Relaxed structures: Pd2In3

In Pd2In3, one Pd atom in 18 was replaced by Be or Y. All runs used one cell of 45 atoms, in which the atoms and the lattice relaxed.

Pd2In3 (P-3m1), relaxed in r2SCAN+D3(BJ)-ATM:
{"group": "P-3m1", "cell": {"a": 4.548, "c": 5.514}, "sites": [["In", "1a", 0, 0, 0], ["In", "2d", "1/3", "2/3", 0.3558], ["Pd", "2d", "1/3", "2/3", 0.8504]]}

Pd2In3 (P-3m1), relaxed in HISS:
{"group": "P-3m1", "cell": {"a": 4.553, "c": 5.513}, "sites": [["In", "1a", 0, 0, 0], ["In", "2d", "1/3", "2/3", 0.356], ["Pd", "2d", "1/3", "2/3", 0.8517]]}

Be substituting for Pd in Pd2In3 (P-3m1), 1 in 18, relaxed in r2SCAN:
{"group": "R3m", "cell": {"a": 13.721, "c": 16.495}, "sites": [["Be", "3a", 0, 0, 0.0732], ["In", "3a", 0, 0, 0.2325], ["In", "3a", 0, 0, 0.5629], ["In", "3a", 0, 0, 0.9022], ["In", "9b", 0.1084, 0.5542, 0.6592], ["In", "9b", 0.1104, 0.2208, 0.6601], ["In", "9b", 0.1106, 0.5553, 0.9923], ["In", "9b", 0.2205, 0.4411, 0.7765], ["In", "9b", 0.2217, 0.4435, 0.1119], ["In", "9b", 0.222, 0.444, 0.4442], ["In", "18c", 0.0015, 0.3336, 0.228], ["Pd", "3a", 0, 0, 0.3963], ["Pd", "3a", 0, 0, 0.729], ["Pd", "9b", 0.1063, 0.2126, 0.1574], ["Pd", "9b", 0.1095, 0.2191, 0.8289], ["Pd", "9b", 0.1108, 0.5554, 0.161], ["Pd", "18c", 0.0001, 0.3337, 0.7269]]}

Be substituting for Pd in Pd2In3 (P-3m1), 1 in 18, relaxed in PBEsol:
{"group": "R3m", "cell": {"a": 13.635, "c": 16.395}, "sites": [["Be", "3a", 0, 0, 0.7408], ["In", "3a", 0, 0, 0.23], ["In", "3a", 0, 0, 0.5694], ["In", "3a", 0, 0, 0.8995], ["In", "9b", 0.1082, 0.5541, 0.3255], ["In", "9b", 0.1103, 0.2207, 0.3264], ["In", "9b", 0.1107, 0.5554, 0.6587], ["In", "9b", 0.2206, 0.4413, 0.4428], ["In", "9b", 0.2217, 0.4433, 0.7787], ["In", "9b", 0.222, 0.444, 0.111], ["In", "18c", 0.0015, 0.3335, 0.8949], ["Pd", "3a", 0, 0, 0.0636], ["Pd", "3a", 0, 0, 0.3965], ["Pd", "9b", 0.1062, 0.2124, 0.8235], ["Pd", "9b", 0.1096, 0.2193, 0.495], ["Pd", "9b", 0.1109, 0.5554, 0.8272], ["Pd", "18c", 0.0001, 0.3336, 0.3941]]}

Be substituting for Pd in Pd2In3 (P-3m1), 1 in 18, relaxed in r2SCAN+D3(BJ)-ATM:
{"group": "R3m", "cell": {"a": 13.664, "c": 16.442}, "sites": [["Be", "3a", 0, 0, 0.7393], ["In", "3a", 0, 0, 0.2296], ["In", "3a", 0, 0, 0.569], ["In", "3a", 0, 0, 0.8989], ["In", "9b", 0.1088, 0.5544, 0.3259], ["In", "9b", 0.1104, 0.2208, 0.3266], ["In", "9b", 0.1108, 0.5554, 0.659], ["In", "9b", 0.2207, 0.4415, 0.4429], ["In", "9b", 0.2217, 0.4435, 0.7786], ["In", "9b", 0.222, 0.444, 0.1108], ["In", "18c", 0.0014, 0.3335, 0.8948], ["Pd", "3a", 0, 0, 0.0627], ["Pd", "3a", 0, 0, 0.3956], ["Pd", "9b", 0.1065, 0.2131, 0.8243], ["Pd", "9b", 0.1097, 0.2193, 0.4956], ["Pd", "9b", 0.1107, 0.5554, 0.8278], ["Pd", "18c", 0.0002, 0.3332, 0.7269]]}

Be substituting for Pd in Pd2In3 (P-3m1), 1 in 18, relaxed in HSE06:
{"group": "R3m", "cell": {"a": 13.739, "c": 16.483}, "sites": [["Be", "3a", 0, 0, 0.7403], ["In", "3a", 0, 0, 0.2295], ["In", "3a", 0, 0, 0.5688], ["In", "3a", 0, 0, 0.8993], ["In", "9b", 0.108, 0.554, 0.3258], ["In", "9b", 0.1103, 0.2206, 0.3267], ["In", "9b", 0.1106, 0.5553, 0.659], ["In", "9b", 0.2205, 0.4409, 0.4431], ["In", "9b", 0.2218, 0.4435, 0.7786], ["In", "9b", 0.222, 0.4439, 0.1108], ["In", "18c", 0.0016, 0.3337, 0.8947], ["Pd", "3a", 0, 0, 0.0634], ["Pd", "3a", 0, 0, 0.3961], ["Pd", "9b", 0.1059, 0.2119, 0.8234], ["Pd", "9b", 0.1095, 0.2191, 0.4951], ["Pd", "9b", 0.1107, 0.5554, 0.8273], ["Pd", "18c", 0.0002, 0.3338, 0.394]]}

Y substituting for Pd in Pd2In3 (P-3m1), 1 in 18, relaxed in r2SCAN:
{"group": "R3m", "cell": {"a": 13.836, "c": 16.695}, "sites": [["In", "3a", 0, 0, 0.2292], ["In", "3a", 0, 0, 0.5549], ["In", "3a", 0, 0, 0.9071], ["In", "9b", 0.0924, 0.5462, 0.3212], ["In", "9b", 0.1091, 0.5546, 0.6594], ["In", "9b", 0.1106, 0.2213, 0.3264], ["In", "9b", 0.2151, 0.4301, 0.4584], ["In", "9b", 0.221, 0.1105, 0.1125], ["In", "9b", 0.2218, 0.4436, 0.1087], ["In", "18c", 0.0065, 0.3388, 0.8947], ["Pd", "3a", 0, 0, 0.0664], ["Pd", "3a", 0, 0, 0.3909], ["Pd", "9b", 0.1077, 0.2155, 0.4927], ["Pd", "9b", 0.109, 0.218, 0.8246], ["Pd", "9b", 0.1095, 0.5548, 0.8271], ["Pd", "18c", 0, 0.3337, 0.3934], ["Y", "3a", 0, 0, 0.7299]]}

Y substituting for Pd in Pd2In3 (P-3m1), 1 in 18, relaxed in PBEsol:
{"group": "R3m", "cell": {"a": 13.741, "c": 16.595}, "sites": [["In", "3a", 0, 0, 0.2295], ["In", "3a", 0, 0, 0.5558], ["In", "3a", 0, 0, 0.907], ["In", "9b", 0.0936, 0.5468, 0.3211], ["In", "9b", 0.1091, 0.5546, 0.6591], ["In", "9b", 0.1107, 0.2214, 0.326], ["In", "9b", 0.2155, 0.4309, 0.4585], ["In", "9b", 0.2212, 0.1106, 0.1122], ["In", "9b", 0.2218, 0.4435, 0.1083], ["In", "18c", 0.0062, 0.3386, 0.8951], ["Pd", "3a", 0, 0, 0.0667], ["Pd", "3a", 0, 0, 0.3915], ["Pd", "9b", 0.1076, 0.2152, 0.4922], ["Pd", "9b", 0.1093, 0.2185, 0.8242], ["Pd", "9b", 0.1096, 0.5548, 0.8264], ["Pd", "18c", 0.0001, 0.3327, 0.7274], ["Y", "3a", 0, 0, 0.7304]]}

Y substituting for Pd in Pd2In3 (P-3m1), 1 in 18, relaxed in r2SCAN+D3(BJ)-ATM:
{"group": "R3m", "cell": {"a": 13.775, "c": 16.645}, "sites": [["In", "3a", 0, 0, 0.2403], ["In", "3a", 0, 0, 0.5626], ["In", "3a", 0, 0, 0.8885], ["In", "9b", 0.0929, 0.5464, 0.6545], ["In", "9b", 0.109, 0.5545, 0.9927], ["In", "9b", 0.1107, 0.2214, 0.6596], ["In", "9b", 0.2152, 0.4305, 0.7919], ["In", "9b", 0.2211, 0.1105, 0.4459], ["In", "9b", 0.2218, 0.4436, 0.4417], ["In", "18c", 0.0063, 0.3387, 0.2281], ["Pd", "3a", 0, 0, 0.3996], ["Pd", "3a", 0, 0, 0.7242], ["Pd", "9b", 0.1077, 0.2155, 0.8261], ["Pd", "9b", 0.1091, 0.2182, 0.1582], ["Pd", "9b", 0.1095, 0.5548, 0.1604], ["Pd", "18c", 0.0002, 0.3329, 0.06], ["Y", "3a", 0, 0, 0.0631]]}

Y substituting for Pd in Pd2In3 (P-3m1), 1 in 18, relaxed in HISS:
{"group": "R3m", "cell": {"a": 13.805, "c": 16.619}, "sites": [["In", "3a", 0, 0, 0.2287], ["In", "3a", 0, 0, 0.5533], ["In", "3a", 0, 0, 0.9068], ["In", "9b", 0.0907, 0.5453, 0.3209], ["In", "9b", 0.1095, 0.5548, 0.6593], ["In", "9b", 0.1106, 0.2213, 0.3264], ["In", "9b", 0.215, 0.4301, 0.4603], ["In", "9b", 0.2208, 0.1104, 0.113], ["In", "9b", 0.2218, 0.4435, 0.1083], ["In", "18c", 0.0074, 0.3392, 0.8948], ["Pd", "3a", 0, 0, 0.0663], ["Pd", "3a", 0, 0, 0.3902], ["Pd", "9b", 0.1076, 0.2152, 0.4926], ["Pd", "9b", 0.1085, 0.217, 0.8237], ["Pd", "9b", 0.1091, 0.5546, 0.8265], ["Pd", "18c", 0.0001, 0.3326, 0.7273], ["Y", "3a", 0, 0, 0.7284]]}

Y substituting for Pd in Pd2In3 (P-3m1), 1 in 18, relaxed in HSE06:
{"group": "R3m", "cell": {"a": 13.86, "c": 16.673}, "sites": [["In", "3a", 0, 0, 0.2405], ["In", "3a", 0, 0, 0.5623], ["In", "3a", 0, 0, 0.8875], ["In", "9b", 0.0916, 0.5458, 0.6543], ["In", "9b", 0.1093, 0.5547, 0.9925], ["In", "9b", 0.1106, 0.2211, 0.6598], ["In", "9b", 0.215, 0.4301, 0.793], ["In", "9b", 0.2208, 0.1104, 0.446], ["In", "9b", 0.2218, 0.4436, 0.4419], ["In", "18c", 0.0073, 0.3392, 0.2282], ["Pd", "3a", 0, 0, 0.4], ["Pd", "3a", 0, 0, 0.724], ["Pd", "9b", 0.1076, 0.2152, 0.8258], ["Pd", "9b", 0.1084, 0.2169, 0.1569], ["Pd", "9b", 0.1092, 0.5546, 0.1598], ["Pd", "18c", 0.0001, 0.3328, 0.0607], ["Y", "3a", 0, 0, 0.0626]]}
